Crystal record: MgSnS2 (P4/mmm)

MgSnS2 was modelled from MgPbS2 (P4/mmm; itself made from PbS by substitution) by replacing Pb by Sn.

We optimised the atoms and lattice with plane-wave PBEsol in VASP, keeping the symmetry. For comparison we relaxed it with the machine-learned potential PET-OMat-S.

Computing times, on virtual CPUs of a shared server
Method | k-points | One run
PBEsol (VASP) | 10×10×7 | 89 s on 1 CPU
r2SCAN (VASP) | 10×10×7 | 8 min on 1 CPU
PET-OMat-S | n/a | under 1 s on 1 CPU
One run is the wall time to compute the 4-atom cell from scratch, at fixed geometry with those k-points, plus any analysis of its bands, orbitals and charges, which differs between methods.

A machine-learned potential finds that this structure, once disturbed, distorts and gains at least 26 meV per atom. The density of states is a broadened average over interpolated bands, and can be 20% or more from the value at the Fermi level itself. The formation energy's elemental references include the S8 molecule.

Property | Method and value
Formation energy (eV/atom) | PBEsol gives −0.865, PET-OMat-S gives −0.800
Volume per atom (Å³) | PBEsol gives 20.89, PET-OMat-S gives 21.89
Bulk modulus (GPa) | PET-OMat-S gives 63
Density of states at E_F (states/eV per atom) | PBEsol gives 0.06

It has no band gap in PBEsol.

At 0 K, PET-OMat-S finds it unstable, with imaginary vibration in a supercell of 32 atoms (down to 35i cm⁻¹).

data_MgSnS2
_symmetry_space_group_name_H-M 'P4/mmm'
_symmetry_Int_Tables_number 123
_cell_length_a 3.898
_cell_length_b 3.898
_cell_length_c 5.5
_cell_angle_alpha 90
_cell_angle_beta 90
_cell_angle_gamma 90
loop_
_atom_site_label
_atom_site_fract_x
_atom_site_fract_y
_atom_site_fract_z
Mg1 0.5 0.5 0.5
S1 0 0 0.5
S2 0.5 0.5 0
Sn1 0 0 0